Relaxed structures: LiHfIrGe

In LiHfIrGe, every Ir atom was replaced by Co or Rh. Each began in the structure of LiHfIrGe, and the atoms and the lattice relaxed within its symmetry.

LiHfIrGe (F-43m), relaxed in PBEsol (VASP):
{"group": "F-43m", "cell": {"a": 6.185}, "sites": [["Ge", "4d", 0.25, 0.25, 0.75], ["Hf", "4c", 0.25, 0.25, 0.25], ["Ir", "4b", 0, 0, 0.5], ["Li", "4a", 0, 0, 0]]}

LiHfIrGe (F-43m), relaxed in WC (GPAW):
{"group": "F-43m", "cell": {"a": 6.21}, "sites": [["Ge", "4d", 0.25, 0.25, 0.75], ["Hf", "4c", 0.25, 0.25, 0.25], ["Ir", "4b", 0, 0, 0.5], ["Li", "4a", 0, 0, 0]]}

LiHfIrGe (F-43m), relaxed in HSE06 (VASP):
{"group": "F-43m", "cell": {"a": 6.199}, "sites": [["Ge", "4d", 0.25, 0.25, 0.75], ["Hf", "4c", 0.25, 0.25, 0.25], ["Ir", "4b", 0, 0, 0.5], ["Li", "4a", 0, 0, 0]]}

LiHfCoGe (F-43m), relaxed in WC (GPAW):
{"group": "F-43m", "cell": {"a": 5.972}, "sites": [["Co", "4b", 0, 0, 0.5], ["Ge", "4d", 0.25, 0.25, 0.75], ["Hf", "4c", 0.25, 0.25, 0.25], ["Li", "4a", 0, 0, 0]]}

LiHfCoGe (F-43m), relaxed in r2SCAN (GPAW):
{"group": "F-43m", "cell": {"a": 5.983}, "sites": [["Co", "4b", 0, 0, 0.5], ["Ge", "4d", 0.25, 0.25, 0.75], ["Hf", "4c", 0.25, 0.25, 0.25], ["Li", "4a", 0, 0, 0]]}

LiHfCoGe (F-43m), relaxed in HSE06 (VASP):
{"group": "F-43m", "cell": {"a": 5.943}, "sites": [["Co", "4b", 0, 0, 0.5], ["Ge", "4d", 0.25, 0.25, 0.75], ["Hf", "4c", 0.25, 0.25, 0.25], ["Li", "4a", 0, 0, 0]]}

LiHfRhGe (F-43m), relaxed in PBEsol (VASP):
{"group": "F-43m", "cell": {"a": 6.152}, "sites": [["Ge", "4d", 0.25, 0.25, 0.75], ["Hf", "4c", 0.25, 0.25, 0.25], ["Li", "4a", 0, 0, 0], ["Rh", "4b", 0, 0, 0.5]]}

LiHfRhGe (F-43m), relaxed in WC (GPAW):
{"group": "F-43m", "cell": {"a": 6.185}, "sites": [["Ge", "4d", 0.25, 0.25, 0.75], ["Hf", "4c", 0.25, 0.25, 0.25], ["Li", "4a", 0, 0, 0], ["Rh", "4b", 0, 0, 0.5]]}

LiHfRhGe (F-43m), relaxed in r2SCAN (GPAW):
{"group": "F-43m", "cell": {"a": 6.202}, "sites": [["Ge", "4d", 0.25, 0.25, 0.75], ["Hf", "4c", 0.25, 0.25, 0.25], ["Li", "4a", 0, 0, 0], ["Rh", "4b", 0, 0, 0.5]]}

LiHfRhGe (F-43m), relaxed in HSE06 (VASP):
{"group": "F-43m", "cell": {"a": 6.166}, "sites": [["Ge", "4d", 0.25, 0.25, 0.75], ["Hf", "4c", 0.25, 0.25, 0.25], ["Li", "4a", 0, 0, 0], ["Rh", "4b", 0, 0, 0.5]]}

LiHfCoGe (F-43m), held on the lattice of LiHfIrGe, spin-polarized, relaxed in PBEsol (VASP):
{"group": "F-43m", "cell": {"a": 6.185}, "sites": [["Co", "4b", 0, 0, 0.5], ["Ge", "4d", 0.25, 0.25, 0.75], ["Hf", "4c", 0.25, 0.25, 0.25], ["Li", "4a", 0, 0, 0]]}

LiHfCoGe (F-43m), held on the lattice of LiHfIrGe, spin-polarized, relaxed in WC (GPAW):
{"group": "F-43m", "cell": {"a": 6.21}, "sites": [["Co", "4b", 0, 0, 0.5], ["Ge", "4d", 0.25, 0.25, 0.75], ["Hf", "4c", 0.25, 0.25, 0.25], ["Li", "4a", 0, 0, 0]]}

LiHfCoGe (F-43m), held on the lattice of LiHfIrGe, spin-polarized, relaxed in r2SCAN (GPAW):
{"group": "F-43m", "cell": {"a": 6.223}, "sites": [["Co", "4b", 0, 0, 0.5], ["Ge", "4d", 0.25, 0.25, 0.75], ["Hf", "4c", 0.25, 0.25, 0.25], ["Li", "4a", 0, 0, 0]]}

LiHfCoGe (F-43m), held on the lattice of LiHfIrGe, spin-polarized, relaxed in HSE06 (VASP):
{"group": "F-43m", "cell": {"a": 6.199}, "sites": [["Co", "4b", 0, 0, 0.5], ["Ge", "4d", 0.25, 0.25, 0.75], ["Hf", "4c", 0.25, 0.25, 0.25], ["Li", "4a", 0, 0, 0]]}
